Hf3Ta2Al3 (P63/mcm)

This crystal was modelled from Ti3Nb2Al3 (P63/mcm; itself made from Hf3Nb2Ga3 by substitution) by replacing Ti by Hf, then replacing Nb by Ta.

PBEsol: plane-wave DFT (VASP), gave the structure
MACE-MPA-0: machine-learned potential, relaxed for itself

Computing times, on virtual CPUs of a shared server
Method | k-points | One run
PBEsol (VASP) | 5×5×6 | 2.7 min on 2 CPUs
MACE-MPA-0 | n/a | under 1 s on 1 CPU
One run is the wall time to compute the 16-atom cell from scratch, at fixed geometry with those k-points, plus any analysis of its bands, orbitals and charges, which differs between methods.

The density of states is a broadened average over interpolated bands, and can be 20% or more from the value at the Fermi level itself.

Formation energy (eV/atom): PBEsol gives −0.310, MACE-MPA-0 gives −0.321
Volume per atom (Å³): PBEsol gives 18.42, MACE-MPA-0 gives 18.67
Bulk modulus (GPa): MACE-MPA-0 gives 138
Density of states within 0.4 eV of E_F (states/eV per atom): PBEsol gives 0.66

It has no band gap in PBEsol, and the states at the Fermi level are mainly Ta d and Hf d.

At 0 K, MACE-MPA-0 finds no imaginary vibration in a supercell of 32 atoms.

The crystal is hexagonal (P63/mcm). Its primitive cell in extended XYZ format, in Å:
16
Lattice="7.9597 0 0 -3.9799 0 6.8933 0 -5.3701 0" pbc="T T T"
Al 2.382 -1.343 4.126
Al -2.382 -4.028 4.126
Al 4.764 -4.028 0
Al 3.196 -1.343 0
Al -1.598 -1.343 2.768
Al 1.598 -4.028 2.768
Hf -3.018 -1.343 5.227
Hf 3.018 -4.028 5.227
Hf 6.036 -1.343 0
Hf -0.962 -4.028 1.666
Hf 0.962 -1.343 1.666
Hf 1.924 -4.028 0
Ta 0 0 4.596
Ta 0 -2.685 4.596
Ta 3.98 -2.685 2.298
Ta 3.98 0 2.298